Magnetic moments of Tb2FeHg8 (P4/mmm)

The starting structure is that of Tb2FeGa8 (P4/mmm), with Ga replaced by Hg.

Method
VASP relaxed the atoms and the lattice in PBE, with PBE PAW potentials (Fe_pv, Tb_3, Hg), a 520 eV cutoff, Gaussian smearing of 0.1 eV and 6×6×2 k-points along the computed cell's own vectors. The spins are collinear and spin–orbit coupling is left out, so no moment has an orbital part. An atom's moment is the part within a sphere round it, so the atoms' moments needn't add up to the cell's. In a test, such moments on V to Ni lay typically 0.2 to 0.4 μB from measured ordered moments. In a test, a search of spin orders like the one below ended with antiparallel spins for three in four known antiferromagnets, and with parallel ones for seven in eight ferromagnets.

Computing times, on virtual CPUs of a shared Intel Xeon server
Method | k-points | Work | Runs | Total CPU time
PBE (VASP) | 6×6×2 | 1 cell of 11 atoms, relaxed | 9 | 7.9 h
A total includes any relaxation, mostly from another method's geometry, and further runs for band edges, spin states, other properties or references, whose cells and meshes can differ.

The 4f electrons of Tb are frozen in the core, as in Tb³⁺, so no computed moment includes theirs. By Hund's rules the free ion has 9 μB, from spin and orbit together, and a crystal's field can lower that. The PBE formation energy is against the pure elements, each relaxed by the same method, and has no fitted corrections. In a test on known compounds, such values lay typically 0.05 eV per atom from measured enthalpies, and over 0.18 in one case of ten. It doesn't show whether the crystal is stable against other compounds.

Results
Net spin moment of the 11-atom cell, without the 4f electrons of Tb: PBE gives 2.05 μB
Formation energy: PBE gives −0.135 eV/atom
Volume: PBE gives 23.93 Å³ per atom

In PBE the state given has parallel spins, and no gap or one of under 0.1 eV. Its spins started with sizes of 3 μB on Fe. The crystal was first relaxed from a start with parallel spins, and two other patterns of signs were then tried at that geometry. The first state is the one given. The nearest other had antiparallel spins that cancel, and lay 4 meV per atom of Fe above it. So small a difference leaves the true order open. The relaxation kept the symmetry of the atoms and their starting spins. Any distortions of under 0.02 Å were then averaged out.

Structure
The crystal is tetragonal (P4/mmm). Its 11-atom cell in JSON:
{"lattice_angstrom": [[4.7287, 0.0, 0.0], [0.0, 4.7287, 0.0], [0.0, 0.0, 11.7718]], "species": ["Fe", "Tb", "Tb", "Hg", "Hg", "Hg", "Hg", "Hg", "Hg", "Hg", "Hg"], "fractional": [[0.0, 0.0, 0.0], [0.0, 0.0, 0.6947], [0.0, 0.0, 0.3053], [0.5, 0.0, 0.8744], [0.0, 0.5, 0.8744], [0.5, 0.0, 0.1256], [0.0, 0.5, 0.1256], [0.5, 0.0, 0.5], [0.0, 0.5, 0.5], [0.5, 0.5, 0.6849], [0.5, 0.5, 0.3151]]}

Spin moments in μB, without the 4f electrons of Tb, in the same order of atoms:
PBE: 2.75 −0.12 −0.12 −0.03 −0.03 −0.03 −0.03 −0.02 −0.02 −0.02 −0.02